Relaxed structures: Al3BP2As2

In Al3BP2As2, every P atom was replaced by N or Sb. Each began in the structure of Al3BP2As2, and the atoms and the lattice relaxed within its symmetry.

Al3BP2As2 (Pmm2), relaxed in PBE (VASP):
{"group": "Pmm2", "cell": {"a": 3.765, "b": 3.788, "c": 11.039}, "sites": [["Al", "1a", 0, 0, 0.5151], ["Al", "1a", 0, 0, 0.9841], ["Al", "1d", 0.5, 0.5, 0.2402], ["As", "1b", 0, 0.5, 0.3784], ["As", "1c", 0.5, 0, 0.6552], ["B", "1d", 0.5, 0.5, 0.7594], ["P", "1b", 0, 0.5, 0.8548], ["P", "1c", 0.5, 0, 0.1127]]}

Al3BN2As2 (Pmm2), unstable to distortion according to a learned potential, relaxed in PBE (VASP):
{"group": "Pmm2", "cell": {"a": 3.433, "b": 3.445, "c": 9.762}, "sites": [["Al", "1a", 0, 0, 0.5144], ["Al", "1a", 0, 0, 0.9841], ["Al", "1d", 0.5, 0.5, 0.1802], ["As", "1b", 0, 0.5, 0.3517], ["As", "1c", 0.5, 0, 0.6851], ["B", "1d", 0.5, 0.5, 0.8054], ["N", "1b", 0, 0.5, 0.8947], ["N", "1c", 0.5, 0, 0.0843]]}

Al3BSb2As2 (Pmm2), relaxed in PBE (VASP):
{"group": "Pmm2", "cell": {"a": 4.045, "b": 4.048, "c": 11.724}, "sites": [["Al", "1a", 0, 0, 0.5146], ["Al", "1a", 0, 0, 0.9847], ["Al", "1d", 0.5, 0.5, 0.2699], ["As", "1b", 0, 0.5, 0.3922], ["As", "1c", 0.5, 0, 0.6379], ["B", "1d", 0.5, 0.5, 0.7339], ["Sb", "1b", 0, 0.5, 0.8402], ["Sb", "1c", 0.5, 0, 0.1266]]}
